Relaxed structures: TiVO4

In TiVO4, a fraction x of the Ti atoms was replaced by Hf. Every composition used one cell of 12 atoms with 2 of these sites, and the atoms and the lattice relaxed.

TiVO4 (Pmc21), spin-polarized, relaxed in LDA (SIESTA):
{"group": "Pmc2_1", "cell": {"a": 3.732, "b": 8.601, "c": 5.669}, "sites": [["O", "2a", 0, 0.0488, 0.3292], ["O", "2a", 0, 0.3382, 0.9775], ["O", "2b", 0.5, 0.164, 0.9908], ["O", "2b", 0.5, 0.4869, 0.7039], ["Ti", "2a", 0, 0.1149, 0.0315], ["V", "2b", 0.5, 0.3834, 0.9671]]}

HfTiV2O8 (Pm), spin-polarized, relaxed in r2SCAN (VASP):
{"group": "Pm", "cell": {"a": 5.978, "b": 3.802, "c": 8.957, "beta": 90.51}, "sites": [["Hf", "1a", 0.4966, 0, 0.1169], ["O", "1a", 0.212, 0, 0.0168], ["O", "1a", 0.469, 0, 0.3486], ["O", "1a", 0.7274, 0, 0.9621], ["O", "1a", 0.9818, 0, 0.6562], ["O", "1b", 0.0289, 0.5, 0.8215], ["O", "1b", 0.2596, 0.5, 0.5175], ["O", "1b", 0.5515, 0.5, 0.184], ["O", "1b", 0.7564, 0.5, 0.4931], ["Ti", "1a", 0.9924, 0, 0.8737], ["V", "1b", 0.0137, 0.5, 0.6113], ["V", "1b", 0.5106, 0.5, 0.3985]]}

HfTiV2O8 (Pm), spin-polarized, relaxed in PBEsol (GPAW):
{"group": "Pm", "cell": {"a": 5.84, "b": 3.803, "c": 8.992, "beta": 90.71}, "sites": [["Hf", "1a", 0.4872, 0, 0.1157], ["O", "1a", 0.0057, 0, 0.657], ["O", "1a", 0.1826, 0, 0.0298], ["O", "1a", 0.4879, 0, 0.3491], ["O", "1a", 0.6991, 0, 0.9459], ["O", "1b", 0.0205, 0.5, 0.825], ["O", "1b", 0.2743, 0.5, 0.5158], ["O", "1b", 0.5524, 0.5, 0.181], ["O", "1b", 0.772, 0.5, 0.4956], ["Ti", "1a", 0.9805, 0, 0.8736], ["V", "1b", 0.0207, 0.5, 0.6145], ["V", "1b", 0.5171, 0.5, 0.3971]]}

HfVO4 (Pmc21), spin-polarized, relaxed in r2SCAN (VASP):
{"group": "Pmc2_1", "cell": {"a": 3.855, "b": 9.109, "c": 6.093}, "sites": [["Hf", "2a", 0, 0.1257, 0.0049], ["O", "2a", 0, 0.0285, 0.283], ["O", "2a", 0, 0.3546, 0.0178], ["O", "2b", 0.5, 0.1902, 0.9592], ["O", "2b", 0.5, 0.4938, 0.7473], ["V", "2b", 0.5, 0.3996, 0.9879]]}

HfVO4 (Pmc21), spin-polarized, relaxed in PBEsol (GPAW):
{"group": "Pmc2_1", "cell": {"a": 3.85, "b": 9.207, "c": 5.884}, "sites": [["Hf", "2a", 0, 0.1246, 0.021], ["O", "2a", 0, 0.0488, 0.326], ["O", "2a", 0, 0.3526, 0.9964], ["O", "2b", 0.5, 0.1856, 0.9594], ["O", "2b", 0.5, 0.4913, 0.7222], ["V", "2b", 0.5, 0.3954, 0.975]]}
